Relaxed structures: AgZn4

In AgZn4, every Zn atom was replaced by Al or In. Each began in the structure of AgZn4, and the atoms and the lattice relaxed within its symmetry.

AgZn4 (C2/m), relaxed in rVV10 (VASP):
{"group": "C2/m", "cell": {"a": 9.263, "b": 2.924, "c": 6.702, "beta": 118.09}, "sites": [["Ag", "2a", 0, 0, 0], ["Zn", "4i", 0.1018, 0.5, 0.4054], ["Zn", "4i", 0.1981, 0, 0.7952]]}

AgZn4 (C2/m), relaxed in optPBE-vdW (VASP):
{"group": "C2/m", "cell": {"a": 9.252, "b": 2.927, "c": 6.683, "beta": 117.99}, "sites": [["Ag", "2a", 0, 0, 0], ["Zn", "4i", 0.1015, 0.5, 0.4049], ["Zn", "4i", 0.1987, 0, 0.7958]]}

AgZn4 (C2/m), relaxed in HSE06 (our DFT code):
{"group": "C2/m", "cell": {"a": 9.213, "b": 2.86, "c": 6.717, "beta": 119.16}, "sites": [["Ag", "2a", 0, 0, 0], ["Zn", "4i", 0.1027, 0.5, 0.4053], ["Zn", "4i", 0.1956, 0, 0.7946]]}

AgZn4 (C2/m), relaxed in vdW-DF-cx (SIESTA):
{"group": "C2/m", "cell": {"a": 8.954, "b": 2.762, "c": 6.576, "beta": 119.28}, "sites": [["Ag", "2a", 0, 0, 0], ["Zn", "4i", 0.1043, 0.5, 0.4084], ["Zn", "4i", 0.1939, 0, 0.7932]]}

AgAl4 (C2/m), relaxed in PBEsol (our DFT code):
{"group": "C2/m", "cell": {"a": 9.383, "b": 2.852, "c": 7.009, "beta": 119.61}, "sites": [["Ag", "2a", 0, 0, 0], ["Al", "4i", 0.0979, 0.5, 0.4009], ["Al", "4i", 0.2042, 0, 0.8012]]}

AgAl4 (C2/m), relaxed in rVV10 (VASP):
{"group": "C2/m", "cell": {"a": 9.509, "b": 2.876, "c": 7.064, "beta": 119.34}, "sites": [["Ag", "2a", 0, 0, 0], ["Al", "4i", 0.0996, 0.5, 0.4043], ["Al", "4i", 0.2015, 0, 0.7997]]}

AgAl4 (C2/m), relaxed in optPBE-vdW (VASP):
{"group": "C2/m", "cell": {"a": 9.54, "b": 2.885, "c": 7.11, "beta": 119.52}, "sites": [["Ag", "2a", 0, 0, 0], ["Al", "4i", 0.0989, 0.5, 0.4032], ["Al", "4i", 0.2026, 0, 0.8004]]}

AgAl4 (C2/m), relaxed in r2SCAN (our DFT code):
{"group": "C2/m", "cell": {"a": 9.374, "b": 2.85, "c": 7.001, "beta": 119.4}, "sites": [["Ag", "2a", 0, 0, 0], ["Al", "4i", 0.0989, 0.5, 0.4029], ["Al", "4i", 0.2024, 0, 0.8001]]}

AgAl4 (C2/m), relaxed in HSE06 (our DFT code):
{"group": "C2/m", "cell": {"a": 9.315, "b": 2.905, "c": 7.045, "beta": 119.39}, "sites": [["Ag", "2a", 0, 0, 0], ["Al", "4i", 0.0988, 0.5, 0.4037], ["Al", "4i", 0.203, 0, 0.7997]]}

AgAl4 (C2/m), relaxed in vdW-DF-cx (SIESTA):
{"group": "C2/m", "cell": {"a": 9.449, "b": 2.862, "c": 7.041, "beta": 119.6}, "sites": [["Ag", "2a", 0, 0, 0], ["Al", "4i", 0.0979, 0.5, 0.4005], ["Al", "4i", 0.2038, 0, 0.8014]]}

AgIn4 (C2/m), relaxed in PBEsol (our DFT code):
{"group": "C2/m", "cell": {"a": 11.135, "b": 3.159, "c": 8.15, "beta": 125.79}, "sites": [["Ag", "2a", 0, 0, 0], ["In", "4i", 0.083, 0.5, 0.3744], ["In", "4i", 0.2246, 0, 0.8073]]}

AgIn4 (C2/m), relaxed in r2SCAN (our DFT code):
{"group": "C2/m", "cell": {"a": 11.217, "b": 3.165, "c": 8.253, "beta": 125.27}, "sites": [["Ag", "2a", 0, 0, 0], ["In", "4i", 0.0837, 0.5, 0.3758], ["In", "4i", 0.2236, 0, 0.8061]]}

AgIn4 (C2/m), relaxed in HSE06 (our DFT code):
{"group": "C2/m", "cell": {"a": 10.911, "b": 3.288, "c": 8.207, "beta": 124.4}, "sites": [["Ag", "2a", 0, 0, 0], ["In", "4i", 0.0862, 0.5, 0.3811], ["In", "4i", 0.223, 0, 0.809]]}

AgAl4 (C2/m), held on the lattice of AgZn4, relaxed in PBEsol (our DFT code):
{"group": "C2/m", "cell": {"a": 9.008, "b": 2.807, "c": 6.565, "beta": 118.95}, "sites": [["Ag", "2a", 0, 0, 0], ["Al", "4i", 0.0994, 0.5, 0.4026], ["Al", "4i", 0.2017, 0, 0.7995]]}

AgAl4 (C2/m), held on the lattice of AgZn4, relaxed in optPBE-vdW (VASP):
{"group": "C2/m", "cell": {"a": 9.252, "b": 2.928, "c": 6.683, "beta": 118.02}, "sites": [["Ag", "2a", 0, 0, 0], ["Al", "4i", 0.1003, 0.5, 0.404], ["Al", "4i", 0.2005, 0, 0.7991]]}

AgAl4 (C2/m), held on the lattice of AgZn4, relaxed in r2SCAN (our DFT code):
{"group": "C2/m", "cell": {"a": 9.075, "b": 2.816, "c": 6.622, "beta": 119.29}, "sites": [["Ag", "2a", 0, 0, 0], ["Al", "4i", 0.0999, 0.5, 0.4038], ["Al", "4i", 0.201, 0, 0.799]]}

AgAl4 (C2/m), held on the lattice of AgZn4, relaxed in HSE06 (our DFT code):
{"group": "C2/m", "cell": {"a": 9.21, "b": 2.859, "c": 6.718, "beta": 119.13}, "sites": [["Ag", "2a", 0, 0, 0], ["Al", "4i", 0.0991, 0.5, 0.4033], ["Al", "4i", 0.2021, 0, 0.7998]]}
